Sc5BN6 (P2/m)

This crystal was derived from Sc5AlN6 (P2/m; itself made from ScN by substitution) by replacing Al by B.

Method
r2SCAN: meta-GGA DFT, gave the structure
HSE06: hybrid DFT, relaxed for itself
PBEsol: plane-wave DFT, relaxed for itself

Computing times, on virtual CPUs of a shared Intel Xeon server
Method | k-points | One run
r2SCAN | 5×9×4 | 2.6 min on 1 CPU
PBEsol | 5×9×4 | 64 s on 1 CPU
r2SCAN (second run) | 5×9×4 | 1.8 min on 1 CPU
r2SCAN0 | 3×5×2 | 3.2 min on 1 CPU
HSE06 | 3×5×2 | 1.9 min on 1 CPU
One run is the wall time to compute the 12-atom cell from scratch, at fixed geometry with those k-points, plus any analysis of its bands, orbitals and charges, which differs between methods. Semilocal runs correct the energies, forces and stresses of r2SCAN0 and HSE06 for a coarse k-mesh, and a single run's time leaves them out.

A machine-learned potential finds that this structure, once disturbed, distorts and gains at least 331 meV per atom. The HSE06 k-mesh is coarse, which can put its gap about 0.05 eV off.

Structure
The crystal is monoclinic (P2/m). Its primitive cell in POSCAR format:
Sc5BN6
1.0
5.5349 0 -0.1696
0 3.0226 0
-0.2397 0 7.6588
N B Sc
6 1 5
Direct
0.5 0 0
0.8704 0 0.3636
0.1296 0 0.6364
0 0.5 0
0.3655 0.5 0.3229
0.6345 0.5 0.6771
0 0.5 0.5
0.8237 0 0.8278
0.1763 0 0.1722
0.5 0 0.5
0.3224 0.5 0.8284
0.6776 0.5 0.1716

Sc has 6 N at 2.13 to 2.36 Å; B has 4 N at 1.95 Å.

Properties
Property | r2SCAN | HSE06 | PBEsol
Band gap (eV) | 0.56 | 1.17 | 0.05
Formation energy (eV/atom) | −1.477 | −1.369 | −1.408
Volume per atom (Å³) | 10.67 | 10.57 | 10.43
Harmonic-mean electron mass (m_e) | 0.240 | 0.268 | n/a
Harmonic-mean hole mass (m_e) | 0.41 | 0.38 | n/a
Highest TO phonon at Γ (cm⁻¹) | 723 | n/a | 710

In r2SCAN the gap is direct; the valence edge is mainly N p; the conduction edge is mainly Sc d. r2SCAN0 typically makes a semiconductor's gap 0.7 eV too wide. The hybrid r2SCAN0 in a DFT program disagrees on the band gap, giving 2.13 eV.

Stability
At 0 K, r2SCAN finds it unstable, with imaginary vibration at the zone centre (down to 644i cm⁻¹).